Computed properties of NbWRuC3 (Amm2)

This crystal was derived from NbWMoC3 (Amm2; itself made from WC by substitution) by replacing Mo by Ru.

Our DFT code relaxed the cell in r2SCAN, with our DFT code's soft PAW datasets, plane waves to 500 eV, Gaussian smearing of 0.1 eV. A copy was also relaxed with the hybrid HSE06 (our DFT code).

Computing times, on virtual CPUs of a shared AMD EPYC server
Method | k-points | One run
r2SCAN (our DFT code) | 13×12×12 | 1.9 min on 1 CPU
MS-B86bl (VASP) | 13×12×12 | not given
LAK (VASP) | 13×12×12 | not given
HSE06 (our DFT code) | 11×10×10 | 48 s on 8 CPUs
HISS (our DFT code) | 11×10×10 | 48 s on 8 CPUs
One run is the wall time to compute the 6-atom cell from scratch, at fixed geometry with those k-points, plus any analysis of its bands, orbitals and charges, which differs between methods.

The formation energy's elemental references include diamond-cubic C. The plasma energy is the unscreened one, from the bands' slopes on the Fermi surface, which was sampled on a fine grid of its own, and not on the k-mesh. It is not the plasmon's energy, which is shifted by transitions between bands. Among metals that have been measured, Drude fits to optical data mostly come within 10% of such values for simple and noble metals. They are up to about 40% lower for transition metals and their compounds, and lower still for strongly correlated ones. The mean over directions is a root mean square. Spin-orbit coupling can matter with W: in tests on metals with 5d elements, it lowered the plasma energy by 5% typically and 17% at most. The resistivity is only the part that phonons cause in a perfect, ordered crystal, by the Boltzmann equation with harmonic phonons and no thermal expansion. In tests, half of 74 compounds measured 1.1 to 2 times r2SCAN's value, or 1.2 to 2.1 times PBEsol's, in part from their defects. A quarter measured more, carbides often several times as much, and a few about a third less than was computed. Spin-orbit coupling is left out, and can matter with W: in tests with Ta, W, Re, Ir and Pt, leaving it out put the resistivity 4 to 36% low. The mean over directions is the inverse of the mean conductivity, and is near a polycrystal's value. HSE06 tends to make a metal's bands too wide and its moments too large, so a GGA is often nearer to measurement.

The crystal is orthorhombic (Amm2). Its primitive cell in extended XYZ format, in Å:
6
Lattice="-2.8307 0 0 0 2.9196 0 0 -1.4598 -7.6194" pbc="T T T"
C -1.415 0 -6.787
C -1.415 1.46 -4.281
C -1.415 0 -1.637
Nb 0 1.46 -2.501
Ru 0 1.46 -7.6
W 0 0 -5.132

Formation energy (eV/atom): r2SCAN gives −0.043, HSE06 gives −0.020
Volume per atom (Å³): r2SCAN gives 10.49, HSE06 gives 10.30
Resistivity from phonons at 300 K (mean over directions), in μΩ cm: r2SCAN gives 49.6
Drude plasma energy (mean over directions), in eV: r2SCAN gives 3.01

It has no band gap in r2SCAN. It has none in HSE06 or HISS either.

At 0 K, r2SCAN finds no imaginary vibration in a supercell of 750 atoms.